Tetragonal Zn2ZrTi from first principles

Zn2ZrTi was derived from Mg2ZrTi (P4mm) by replacing Mg by Zn.

Method
Our DFT code relaxed the cell in r2SCAN, with our DFT code's soft PAW datasets, plane waves to 500 eV, Gaussian smearing of 0.1 eV. A copy was also relaxed with the hybrid HSE06 (our DFT code).

Computing times, on virtual CPUs of a shared AMD EPYC server
Method | k-points | One run
r2SCAN (our DFT code) | 12×12×4 | 41 s on 1 CPU
OFR2 (VASP) | 12×12×4 | not given
r2SCAN+rVV10 (VASP) | 12×12×4 | not given
HSE06 (our DFT code) | 10×10×3 | 44 s on 2 CPUs
One run is the wall time to compute the 4-atom cell from scratch, at fixed geometry with those k-points, plus any analysis of its bands, orbitals and charges, which differs between methods.

The plasma energy is the unscreened one, from the bands' slopes on the Fermi surface, which was sampled on a fine grid of its own, and not on the k-mesh. It is not the plasmon's energy, which is shifted by transitions between bands. Among metals that have been measured, Drude fits to optical data mostly come within 10% of such values for simple and noble metals. They are up to about 40% lower for transition metals and their compounds, and lower still for strongly correlated ones. The mean over directions is a root mean square, and can be far from the value in any one direction: here the values in the basal plane and along c differ by a factor of up to 1.6. The resistivity is only the part that phonons cause in a perfect, ordered crystal, by the Boltzmann equation with harmonic phonons and no thermal expansion. In tests, half of 74 compounds measured 1.1 to 2 times r2SCAN's value, or 1.2 to 2.1 times PBEsol's, in part from their defects. A quarter measured more, carbides often several times as much, and a few about a third less than was computed. With a mean free path under about 3 nm a real metal's resistivity begins to saturate. That is left out, and may be why PBEsol puts titanium's and vanadium's about 25% high. Vanadium's is 60% high in r2SCAN, which makes its coupling too strong. The mean over directions is the inverse of the mean conductivity, and is near a polycrystal's value. HSE06 tends to make a metal's bands too wide and its moments too large, so a GGA is often nearer to measurement.

Structure
Tetragonal, P4mm (No. 99), with a = 2.978 Å, c = 7.678 Å
Zn 1a (0, 0, 0.026), 1b (1/2, 1/2, 0.227)
Ti 1b (1/2, 1/2, 0.786)
Zr 1a (0, 0, 0.502)

Properties
Method | Formation energy (eV/atom) | Volume per atom (Å³) | Resistivity from phonons at 300 K (mean over directions), in μΩ cm | Drude plasma energy (mean over directions), in eV
r2SCAN | −0.161 | 17.02 | 54.4 | 3.96
HSE06 | −0.146 | 17.38 | n/a | n/a

It has no band gap in r2SCAN, and the states at the Fermi level are mainly Ti d and Zr d. It has none in HSE06 either.

Stability
At 0 K, r2SCAN finds no imaginary vibration in a supercell of 128 atoms.